Triclinic SrAgI6 from first principles

SrAgI6 was derived from SrAgBr6 (P-1) by replacing Br by I.

PBEsol: plane-wave DFT (our DFT code), gave the structure
PET-OMAD-S: machine-learned potential, relaxed for itself

Computing times, on virtual CPUs of a shared AMD EPYC server
Method | k-points | One run
PBEsol (our DFT code) | 8×5×5 | 1.7 min on 2 CPUs
r2SCAN (Quantum ESPRESSO) | 8×5×5 | not given
PET-OMAD-S | n/a | under 1 s on 1 CPU
One run is the wall time to compute the 8-atom cell from scratch, at fixed geometry with those k-points, plus any analysis of its bands, orbitals and charges, which differs between methods.

The formation energy's elemental references include the I2 molecule. The density of states is a broadened average over interpolated bands, and can be 20% or more from the value at the Fermi level itself.

The crystal is triclinic (P-1). Its primitive cell in JSON:
{"lattice_angstrom": [[4.8458, 0.1395, -0.0399], [-0.429, 8.1723, -0.0201], [-0.3213, -1.1785, 8.5932]], "species": ["I", "I", "I", "I", "I", "I", "Sr", "Ag"], "fractional": [[0.996, 0.689, 0.8336], [0.004, 0.311, 0.1664], [0.4136, 0.1025, 0.8134], [0.5864, 0.8975, 0.1866], [0.4492, 0.3708, 0.5913], [0.5508, 0.6292, 0.4087], [0.5, 0.5, 0.0], [0.0, 0.0, 0.0]]}

At 0 K, PBEsol finds no imaginary vibration at the zone centre, though PET-OMAD-S finds a vibration that is very soft or unstable.

Formation energy (eV/atom): PBEsol gives −0.880, PET-OMAD-S gives −0.824
Volume per atom (Å³): PBEsol gives 42.57, PET-OMAD-S gives 41.73
Bulk modulus (GPa): PBEsol gives 9, PET-OMAD-S gives 9
Density of states within 0.4 eV of E_F (states/eV per atom): PBEsol gives 0.37

It has no band gap in PBEsol, and the states at the Fermi level are mainly I p. Local-orbital LDA in the program SIESTA disagrees on the formation energy, giving −1.262 eV/atom. r2SCAN in our DFT code has no result, as it relaxes the crystal to another structure. The hybrid HSE06 in our DFT code has no result, as it relaxes the crystal to another structure.